Relaxed structures: Cd3Se2Te

In Cd3Se2Te, one Te atom in 4 was replaced by As or Sb. All runs used one cell of 24 atoms, in which the atoms and the lattice relaxed.

As substituting for Te in Cd3Se2Te (P3m1), 1 in 4, spin-polarized, relaxed in r2SCAN (VASP):
{"group": "P3m1", "cell": {"a": 8.77, "c": 10.914}, "sites": [["As", "1a", 0, 0, 0.7561], ["Cd", "1a", 0, 0, 0.9952], ["Cd", "1b", "1/3", "2/3", 0.3357], ["Cd", "1c", "2/3", "1/3", 0.6524], ["Cd", "3d", 0.1547, 0.3094, 0.6545], ["Cd", "3d", 0.3321, 0.1661, 0.3314], ["Cd", "3d", 0.5008, 0.0016, 0.0138], ["Se", "1b", "1/3", "2/3", 0.0915], ["Se", "1c", "2/3", "1/3", 0.4097], ["Se", "3d", 0.1662, 0.3325, 0.4121], ["Se", "3d", 0.3299, 0.165, 0.0884], ["Te", "3d", 0.0045, 0.5022, 0.753]]}

As substituting for Te in Cd3Se2Te (P3m1), 1 in 4, spin-polarized, relaxed in PBEsol (VASP):
{"group": "P3m1", "cell": {"a": 8.695, "c": 10.826}, "sites": [["As", "1a", 0, 0, 0.7567], ["Cd", "1a", 0, 0, 0.9959], ["Cd", "1b", "1/3", "2/3", 0.3352], ["Cd", "1c", "2/3", "1/3", 0.6534], ["Cd", "3d", 0.1547, 0.3093, 0.6543], ["Cd", "3d", 0.3325, 0.1662, 0.3316], ["Cd", "3d", 0.5008, 0.0017, 0.0132], ["Se", "1b", "1/3", "2/3", 0.091], ["Se", "1c", "2/3", "1/3", 0.4105], ["Se", "3d", 0.1663, 0.3326, 0.4121], ["Se", "3d", 0.33, 0.165, 0.0883], ["Te", "3d", 0.0052, 0.5026, 0.753]]}

Sb substituting for Te in Cd3Se2Te (P3m1), 1 in 4, spin-polarized, relaxed in r2SCAN (VASP):
{"group": "P3m1", "cell": {"a": 8.817, "c": 10.992}, "sites": [["Cd", "1a", 0, 0, 0.0101], ["Cd", "1b", "1/3", "2/3", 0.3294], ["Cd", "1c", "2/3", "1/3", 0.655], ["Cd", "3d", 0.1627, 0.3253, 0.6481], ["Cd", "3d", 0.335, 0.1675, 0.3335], ["Cd", "3d", 0.501, 0.0019, 0.0136], ["Sb", "1a", 0, 0, 0.7584], ["Se", "1b", "1/3", "2/3", 0.0875], ["Se", "1c", "2/3", "1/3", 0.4136], ["Se", "3d", 0.1673, 0.3347, 0.4077], ["Se", "3d", 0.334, 0.167, 0.0919], ["Te", "3d", 0.0032, 0.5016, 0.7539]]}

Sb substituting for Te in Cd3Se2Te (P3m1), 1 in 4, spin-polarized, relaxed in PBEsol (VASP):
{"group": "P3m1", "cell": {"a": 8.732, "c": 10.924}, "sites": [["Cd", "1a", 0, 0, 0.0114], ["Cd", "1b", "1/3", "2/3", 0.3291], ["Cd", "1c", "2/3", "1/3", 0.6552], ["Cd", "3d", 0.1626, 0.3252, 0.6471], ["Cd", "3d", 0.3354, 0.1677, 0.3334], ["Cd", "3d", 0.5009, 0.0018, 0.0134], ["Sb", "1a", 0, 0, 0.7596], ["Se", "1b", "1/3", "2/3", 0.0875], ["Se", "1c", "2/3", "1/3", 0.4144], ["Se", "3d", 0.1673, 0.3346, 0.4077], ["Se", "3d", 0.334, 0.167, 0.0918], ["Te", "3d", 0.0038, 0.5019, 0.7542]]}
